Relaxed structures: Co2Ge

The amount of As in Co2Ge was varied, by putting it in place of one Ge atom in cells of 24 and 12 atoms. In each cell the atoms and the lattice relaxed.

Co2Ge (Pnma), spin-polarized, relaxed in MS2 (GPAW) (doubtful):
{"group": "Pnma", "cell": {"a": 4.931, "b": 3.832, "c": 7.156}, "sites": [["Co", "4c", 0.0368, 0.75, 0.7719], ["Co", "4c", 0.177, 0.75, 0.4342], ["Ge", "4c", 0.1993, 0.75, 0.1015]]}

Co2Ge (Pnma), spin-polarized, relaxed in SCAN (VASP) (doubtful):
{"group": "Pnma", "cell": {"a": 4.954, "b": 3.804, "c": 7.116}, "sites": [["Co", "4c", 0.0365, 0.75, 0.7761], ["Co", "4c", 0.1738, 0.75, 0.4358], ["Ge", "4c", 0.203, 0.75, 0.1033]]}

As substituting for Ge in Co2Ge (Pnma), 12.5% As, spin-polarized, relaxed in PBEsol (VASP):
24
Lattice="-4.965 3.7603 0.0064 4.965 3.7603 -0.0064 0.0093 -3.7603 -7.1299" pbc="T T T"
Co -1.62 -0.941 -6.667
Co 3.345 -0.94 -6.674
Ge 1.014 -0.935 -6.374
Ge 1.014 2.816 -6.374
Co -0.193 0.94 -5.553
Co 4.771 0.94 -5.568
Co -2.674 0.94 -5.116
Co 2.281 0.94 -5.139
Ge -1.451 -0.951 -4.331
Ge -1.451 2.831 -4.331
Co 0.879 -0.959 -4.018
Co 0.879 2.839 -4.018
Co -0.852 0.94 -3.105
Co -0.837 4.7 -3.088
Ge 1.479 0.94 -2.812
As 1.468 4.7 -2.811
Co -2.286 2.804 -2.009
Co 2.679 2.836 -2.015
Co -4.776 2.827 -1.558
Co 0.189 2.813 -1.564
Ge -0.997 0.94 -0.742
Ge -1.02 4.7 -0.745
Co -3.349 4.7 -0.456
Co 1.617 4.7 -0.492

As substituting for Ge in Co2Ge (Pnma), 25% As, spin-polarized, relaxed in PBEsol (VASP):
12
Lattice="0 -3.7538 0 -4.9892 0 0.0118 0.017 0 -7.1258" pbc="T T T"
Co -1.63 -0.938 -6.663
Ge -3.955 -0.938 -6.355
Co -0.19 -2.815 -5.563
Co -2.691 -2.815 -5.097
Ge -1.428 -0.938 -4.341
Co -4.096 -0.938 -3.996
Co -0.826 -2.815 -3.089
As -3.522 -2.815 -2.796
Co -2.298 -0.938 -2.032
Co -4.808 -0.938 -1.535
Ge -1.024 -2.815 -0.736
Co -3.365 -2.815 -0.481

As substituting for Ge in Co2Ge (Pnma), 25% As, spin-polarized, relaxed in SCAN (VASP) (doubtful):
12
Lattice="0 -3.8008 0 -4.9951 0 0.0191 0.0276 0 -7.0839" pbc="T T T"
Co -1.632 -0.95 -6.634
Ge -3.953 -0.95 -6.326
Co -0.156 -2.851 -5.512
Co -2.654 -2.851 -5.092
Ge -1.4 -0.95 -4.298
Co -4.073 -0.95 -3.952
Co -0.816 -2.851 -3.076
As -3.519 -2.851 -2.791
Co -2.314 -0.95 -1.989
Co -4.841 -0.95 -1.539
Ge -1.053 -2.851 -0.713
Co -3.395 -2.851 -0.467
